Relaxed structures: Ti3VSi4

In Ti3VSi4, every Ti atom was replaced by Mo, Hf or W. Each began in the structure of Ti3VSi4, and the atoms and the lattice relaxed within its symmetry.

Ti3VSi4 (Pmmm), relaxed in LDA (VASP):
{"group": "Pmmm", "cell": {"a": 3.474, "b": 4.149, "c": 7.487}, "sites": [["Si", "2q", 0, 0, 0.2539], ["Si", "2t", 0.5, 0.5, 0.2553], ["Ti", "1b", 0.5, 0, 0], ["Ti", "1d", 0.5, 0, 0.5], ["Ti", "1e", 0, 0.5, 0], ["V", "1g", 0, 0.5, 0.5]]}

Ti3VSi4 (Pmmm), relaxed in r2SCAN+D3(BJ) (our DFT code):
{"group": "Pmmm", "cell": {"a": 3.51, "b": 4.148, "c": 7.514}, "sites": [["Si", "2q", 0, 0, 0.2538], ["Si", "2t", 0.5, 0.5, 0.2553], ["Ti", "1b", 0.5, 0, 0], ["Ti", "1d", 0.5, 0, 0.5], ["Ti", "1e", 0, 0.5, 0], ["V", "1g", 0, 0.5, 0.5]]}

Ti3VSi4 (Pmmm), relaxed in HSE06 (our DFT code):
{"group": "Pmmm", "cell": {"a": 3.525, "b": 4.211, "c": 7.503}, "sites": [["Si", "2q", 0, 0, 0.2538], ["Si", "2t", 0.5, 0.5, 0.2561], ["Ti", "1b", 0.5, 0, 0], ["Ti", "1d", 0.5, 0, 0.5], ["Ti", "1e", 0, 0.5, 0], ["V", "1g", 0, 0.5, 0.5]]}

Mo3VSi4 (Pmmm), unstable to distortion according to a learned potential, relaxed in PBEsol (our DFT code):
{"group": "Pmmm", "cell": {"a": 3.227, "b": 4.432, "c": 7.675}, "sites": [["Mo", "1b", 0.5, 0, 0], ["Mo", "1d", 0.5, 0, 0.5], ["Mo", "1e", 0, 0.5, 0], ["Si", "2q", 0, 0, 0.2506], ["Si", "2t", 0.5, 0.5, 0.2565], ["V", "1g", 0, 0.5, 0.5]]}

Mo3VSi4 (Pmmm), unstable to distortion according to a learned potential, relaxed in HSE06 (our DFT code):
{"group": "Pmmm", "cell": {"a": 3.22, "b": 4.494, "c": 7.605}, "sites": [["Mo", "1b", 0.5, 0, 0], ["Mo", "1d", 0.5, 0, 0.5], ["Mo", "1e", 0, 0.5, 0], ["Si", "2q", 0, 0, 0.25], ["Si", "2t", 0.5, 0.5, 0.2567], ["V", "1g", 0, 0.5, 0.5]]}

Hf3VSi4 (Pmmm), unstable to distortion according to a learned potential, relaxed in PBEsol (our DFT code):
{"group": "Pmmm", "cell": {"a": 3.72, "b": 4.534, "c": 7.568}, "sites": [["Hf", "1b", 0.5, 0, 0], ["Hf", "1d", 0.5, 0, 0.5], ["Hf", "1e", 0, 0.5, 0], ["Si", "2q", 0, 0, 0.2546], ["Si", "2t", 0.5, 0.5, 0.2637], ["V", "1g", 0, 0.5, 0.5]]}

Hf3VSi4 (Pmmm), unstable to distortion according to a learned potential, relaxed in HSE06 (our DFT code):
{"group": "Pmmm", "cell": {"a": 3.734, "b": 4.693, "c": 7.518}, "sites": [["Hf", "1b", 0.5, 0, 0], ["Hf", "1d", 0.5, 0, 0.5], ["Hf", "1e", 0, 0.5, 0], ["Si", "2q", 0, 0, 0.2526], ["Si", "2t", 0.5, 0.5, 0.2643], ["V", "1g", 0, 0.5, 0.5]]}

W3VSi4 (Pmmm), unstable to distortion according to a learned potential, relaxed in PBEsol (our DFT code):
{"group": "Pmmm", "cell": {"a": 3.217, "b": 4.431, "c": 7.761}, "sites": [["Si", "2q", 0, 0, 0.2515], ["Si", "2t", 0.5, 0.5, 0.2584], ["V", "1g", 0, 0.5, 0.5], ["W", "1b", 0.5, 0, 0], ["W", "1d", 0.5, 0, 0.5], ["W", "1e", 0, 0.5, 0]]}

W3VSi4 (Pmmm), unstable to distortion according to a learned potential, relaxed in LDA (VASP):
{"group": "Pmmm", "cell": {"a": 3.199, "b": 4.416, "c": 7.736}, "sites": [["Si", "2q", 0, 0, 0.2516], ["Si", "2t", 0.5, 0.5, 0.2589], ["V", "1g", 0, 0.5, 0.5], ["W", "1b", 0.5, 0, 0], ["W", "1d", 0.5, 0, 0.5], ["W", "1e", 0, 0.5, 0]]}

W3VSi4 (Pmmm), unstable to distortion according to a learned potential, relaxed in r2SCAN+D3(BJ) (our DFT code):
{"group": "Pmmm", "cell": {"a": 3.239, "b": 4.398, "c": 7.69}, "sites": [["Si", "2q", 0, 0, 0.2515], ["Si", "2t", 0.5, 0.5, 0.2581], ["V", "1g", 0, 0.5, 0.5], ["W", "1b", 0.5, 0, 0], ["W", "1d", 0.5, 0, 0.5], ["W", "1e", 0, 0.5, 0]]}

W3VSi4 (Pmmm), unstable to distortion according to a learned potential, relaxed in HSE06 (our DFT code):
{"group": "Pmmm", "cell": {"a": 3.2, "b": 4.448, "c": 7.781}, "sites": [["Si", "2q", 0, 0, 0.2514], ["Si", "2t", 0.5, 0.5, 0.2589], ["V", "1g", 0, 0.5, 0.5], ["W", "1b", 0.5, 0, 0], ["W", "1d", 0.5, 0, 0.5], ["W", "1e", 0, 0.5, 0]]}

Hf3VSi4 (Pmmm), held on the lattice of Ti3VSi4, relaxed in r2SCAN (our DFT code):
{"group": "Pmmm", "cell": {"a": 3.525, "b": 4.209, "c": 7.541}, "sites": [["Hf", "1b", 0.5, 0, 0], ["Hf", "1d", 0.5, 0, 0.5], ["Hf", "1e", 0, 0.5, 0], ["Si", "2q", 0, 0, 0.2557], ["Si", "2t", 0.5, 0.5, 0.2618], ["V", "1g", 0, 0.5, 0.5]]}

Hf3VSi4 (Pmmm), held on the lattice of Ti3VSi4, relaxed in PBEsol (our DFT code):
{"group": "Pmmm", "cell": {"a": 3.5, "b": 4.184, "c": 7.519}, "sites": [["Hf", "1b", 0.5, 0, 0], ["Hf", "1d", 0.5, 0, 0.5], ["Hf", "1e", 0, 0.5, 0], ["Si", "2q", 0, 0, 0.2557], ["Si", "2t", 0.5, 0.5, 0.2618], ["V", "1g", 0, 0.5, 0.5]]}

Hf3VSi4 (Pmmm), held on the lattice of Ti3VSi4, relaxed in HSE06 (our DFT code):
{"group": "Pmmm", "cell": {"a": 3.525, "b": 4.21, "c": 7.504}, "sites": [["Hf", "1b", 0.5, 0, 0], ["Hf", "1d", 0.5, 0, 0.5], ["Hf", "1e", 0, 0.5, 0], ["Si", "2q", 0, 0, 0.2557], ["Si", "2t", 0.5, 0.5, 0.2623], ["V", "1g", 0, 0.5, 0.5]]}
